Relaxed structures: Sc3TeSe

Films of Sc3TeSe with (010) faces were cut to different thicknesses. Each has the bulk's composition, and bare surfaces. Indices refer to the conventional cell of the ordered crystal (P21/m). The in-plane lattice was held at the bulk's, and all atoms relaxed.

Sc3TeSe (P21/m), relaxed in PBEsol (Quantum ESPRESSO):
{"group": "P2_1/m", "cell": {"a": 6.375, "b": 3.879, "c": 8.773, "beta": 94.45}, "sites": [["Sc", "2e", 0.0165, 0.75, 0.1697], ["Sc", "2e", 0.302, 0.25, 0.4165], ["Sc", "2e", 0.4804, 0.25, 0.8261], ["Se", "2e", 0.261, 0.25, 0.0766], ["Te", "2e", 0.2105, 0.75, 0.6543]]}

The (010) surface of Sc3TeSe (P21/m), 3.9 Å film, relaxed in r2SCAN (VASP):
10
Lattice="9.0799 0.0464 0 -0.4996 6.3993 0 0 0 14.9414" pbc="T T F"
Te 5.063 0.909 5.81
Sc 4.082 4.338 6.471
Se -0.325 4.875 6.583
Sc 7.075 2.88 6.921
Sc 2.076 0.366 7.199
Sc 6.504 6.079 7.742
Sc 1.506 3.566 8.02
Se 8.905 1.57 8.358
Sc 4.498 2.108 8.47
Te 3.518 5.537 9.131

The (010) surface of Sc3TeSe (P21/m), 3.9 Å film, relaxed in PBEsol (Quantum ESPRESSO):
10
Lattice="8.7715 0.0131 0 -0.5059 6.3544 0 0 0 14.9414" pbc="T T F"
Te 4.775 0.916 5.859
Sc 3.899 4.207 6.42
Se -0.259 4.841 6.584
Sc 6.831 2.843 6.835
Sc 2.031 0.402 7.267
Sc 6.235 5.966 7.674
Sc 1.435 3.525 8.106
Se 8.525 1.527 8.357
Sc 4.366 2.161 8.521
Te 3.491 5.452 9.082

The (010) surface of Sc3TeSe (P21/m), 5.8 Å film, relaxed in r2SCAN (VASP):
15
Lattice="9.0799 0.0464 0 -0.4996 6.3993 0 0 0 16.8827" pbc="T T F"
Te 5.824 1.309 6.39
Se 8.05 4.769 6.416
Sc 1.54 0.11 6.517
Sc 1.378 3.401 6.609
Sc 4.926 4.489 6.794
Se 0.433 1.657 8.441
Sc 3.819 1.908 8.441
Sc 7.18 3.076 8.441
Te 2.693 5.198 8.441
Sc 6.986 6.304 8.441
Sc 4.926 4.489 10.089
Sc 1.378 3.401 10.273
Sc 1.54 0.11 10.366
Te 5.824 1.309 10.493
Se 8.05 4.769 10.467

The (010) surface of Sc3TeSe (P21/m), 5.8 Å film, relaxed in PBEsol (Quantum ESPRESSO):
15
Lattice="8.7715 0.0131 0 -0.5059 6.3544 0 0 0 16.8827" pbc="T T F"
Se 7.704 4.721 6.422
Sc 1.604 0.074 6.54
Te 5.507 1.301 6.452
Sc 1.291 3.391 6.62
Sc 4.81 4.411 6.742
Se 0.531 1.614 8.441
Sc 3.451 1.99 8.441
Sc 6.973 3.008 8.441
Te 2.665 5.061 8.441
Sc 6.738 6.258 8.441
Sc 4.81 4.411 10.141
Sc 1.604 0.074 10.342
Sc 1.291 3.391 10.262
Te 5.507 1.301 10.43
Se 7.704 4.721 10.461

The (010) surface of Sc3TeSe (P21/m), 7.8 Å film, relaxed in r2SCAN (VASP):
20
Lattice="9.0799 0.0464 0 -0.4996 6.3993 0 0 0 18.8241" pbc="T T F"
Se 8.343 4.877 6.259
Te 5.535 1.292 6.367
Sc 1.972 0.088 6.481
Sc 1.525 3.432 6.556
Sc 4.623 4.403 6.692
Sc 7.252 3.15 8.138
Sc 7.108 6.321 8.147
Se 0.591 1.67 8.479
Sc 3.56 2.005 8.604
Te 2.614 5.05 8.693
Te 5.967 1.396 10.131
Sc 5.02 4.441 10.22
Se 7.989 4.776 10.345
Sc 1.472 0.124 10.677
Sc 1.329 3.295 10.686
Sc 3.957 2.042 12.132
Sc 7.055 3.014 12.268
Sc 6.608 6.358 12.343
Te 3.045 5.153 12.457
Se 0.237 1.569 12.565

The (010) surface of Sc3TeSe (P21/m), 7.8 Å film, relaxed in PBEsol (Quantum ESPRESSO):
20
Lattice="8.7715 0.0131 0 -0.5059 6.3544 0 0 0 18.8241" pbc="T T F"
Se 7.997 4.839 6.265
Te 5.195 1.187 6.411
Sc 1.965 0.146 6.543
Sc 1.407 3.411 6.609
Sc 4.504 4.389 6.733
Sc 7.01 3.091 8.148
Sc 6.84 6.242 8.182
Se 0.579 1.653 8.499
Sc 3.39 2.003 8.651
Te 2.503 4.987 8.707
Te 5.763 1.381 10.117
Sc 4.875 4.364 10.173
Se 7.686 4.715 10.325
Sc 1.426 0.125 10.642
Sc 1.256 3.277 10.676
Sc 3.762 1.979 12.091
Sc 6.859 2.956 12.215
Sc 6.301 6.221 12.281
Te 3.07 5.181 12.413
Se 0.268 1.528 12.559
